Relaxed structures: RbF

The crystal structure of RbF was changed from rocksalt to zinc blende or Pm-3m. The composition was held, and the atoms and the lattice relaxed within each structure's symmetry.

RbF (Fm-3m), relaxed in PBE+D3(BJ) (ABINIT):
{"group": "Fm-3m", "cell": {"a": 5.691}, "sites": [["F", "4b", 0, 0, 0.5], ["Rb", "4a", 0, 0, 0]]}

RbF (F-43m), relaxed in PBE (GPAW):
{"group": "F-43m", "cell": {"a": 6.287}, "sites": [["F", "4d", 0.25, 0.25, 0.75], ["Rb", "4a", 0, 0, 0]]}

RbF (F-43m), relaxed in PBE+D3(BJ) (ABINIT):
{"group": "F-43m", "cell": {"a": 6.249}, "sites": [["F", "4d", 0.25, 0.25, 0.75], ["Rb", "4a", 0, 0, 0]]}

RbF (F-43m), relaxed in r2SCAN (VASP):
{"group": "F-43m", "cell": {"a": 6.208}, "sites": [["F", "4d", 0.25, 0.25, 0.75], ["Rb", "4a", 0, 0, 0]]}

RbF (Pm-3m), unstable to distortion according to a learned potential, relaxed in PBE (GPAW):
{"group": "Pm-3m", "cell": {"a": 3.454}, "sites": [["F", "1b", 0.5, 0.5, 0.5], ["Rb", "1a", 0, 0, 0]]}

RbF (Pm-3m), unstable to distortion according to a learned potential, relaxed in PBE+D3(BJ) (ABINIT):
{"group": "Pm-3m", "cell": {"a": 3.418}, "sites": [["F", "1b", 0.5, 0.5, 0.5], ["Rb", "1a", 0, 0, 0]]}

RbF (Pm-3m), unstable to distortion according to a learned potential, relaxed in r2SCAN (VASP):
{"group": "Pm-3m", "cell": {"a": 3.377}, "sites": [["F", "1b", 0.5, 0.5, 0.5], ["Rb", "1a", 0, 0, 0]]}
